Relaxed structures: Mg2GeSiN4

Hydrostatic pressure was applied to Mg2GeSiN4. The atoms and the lattice relaxed at each pressure.

Mg2GeSiN4 (I-4), relaxed in PBEsol (VASP):
{"group": "I-4", "cell": {"a": 4.653, "c": 8.25}, "sites": [["Ge", "2c", 0, 0.5, 0.25], ["Mg", "2a", 0, 0, 0], ["Mg", "2d", 0, 0.5, 0.75], ["N", "8g", 0.2, 0.7603, 0.3801], ["Si", "2b", 0, 0, 0.5]]}

Mg2GeSiN4 (I-4), relaxed in PBE (GPAW):
{"group": "I-4", "cell": {"a": 4.681, "c": 8.384}, "sites": [["Ge", "2c", 0, 0.5, 0.25], ["Mg", "2a", 0, 0, 0], ["Mg", "2d", 0, 0.5, 0.75], ["N", "8g", 0.2016, 0.7613, 0.3804], ["Si", "2b", 0, 0, 0.5]]}

Mg2GeSiN4 (I-4), at 2.5 GPa, relaxed in PBEsol (VASP):
{"group": "I-4", "cell": {"a": 4.638, "c": 8.184}, "sites": [["Ge", "2c", 0, 0.5, 0.25], ["Mg", "2a", 0, 0, 0], ["Mg", "2d", 0, 0.5, 0.75], ["N", "8g", 0.2009, 0.7602, 0.3801], ["Si", "2b", 0, 0, 0.5]]}

Mg2GeSiN4 (I-4), at 2.5 GPa, relaxed in PBE (GPAW):
{"group": "I-4", "cell": {"a": 4.663, "c": 8.323}, "sites": [["Ge", "2c", 0, 0.5, 0.25], ["Mg", "2a", 0, 0, 0], ["Mg", "2d", 0, 0.5, 0.75], ["N", "8g", 0.2024, 0.7612, 0.3804], ["Si", "2b", 0, 0, 0.5]]}

Mg2GeSiN4 (I-4), at 5 GPa, relaxed in PBEsol (VASP):
{"group": "I-4", "cell": {"a": 4.625, "c": 8.115}, "sites": [["Ge", "2c", 0, 0.5, 0.25], ["Mg", "2a", 0, 0, 0], ["Mg", "2d", 0, 0.5, 0.75], ["N", "8g", 0.2017, 0.7602, 0.3801], ["Si", "2b", 0, 0, 0.5]]}

Mg2GeSiN4 (I-4), at 5 GPa, relaxed in PBE (GPAW):
{"group": "I-4", "cell": {"a": 4.647, "c": 8.261}, "sites": [["Ge", "2c", 0, 0.5, 0.25], ["Mg", "2a", 0, 0, 0], ["Mg", "2d", 0, 0.5, 0.75], ["N", "8g", 0.2033, 0.7612, 0.3805], ["Si", "2b", 0, 0, 0.5]]}

Mg2GeSiN4 (I-4), at 10 GPa, relaxed in PBEsol (VASP):
{"group": "I-4", "cell": {"a": 4.61, "c": 7.959}, "sites": [["Ge", "2c", 0, 0.5, 0.25], ["Mg", "2a", 0, 0, 0], ["Mg", "2d", 0, 0.5, 0.75], ["N", "8g", 0.2031, 0.7601, 0.3801], ["Si", "2b", 0, 0, 0.5]]}

Mg2GeSiN4 (I-4), at 10 GPa, relaxed in PBE (GPAW):
{"group": "I-4", "cell": {"a": 4.622, "c": 8.131}, "sites": [["Ge", "2c", 0, 0.5, 0.25], ["Mg", "2a", 0, 0, 0], ["Mg", "2d", 0, 0.5, 0.75], ["N", "8g", 0.2048, 0.7612, 0.3805], ["Si", "2b", 0, 0, 0.5]]}
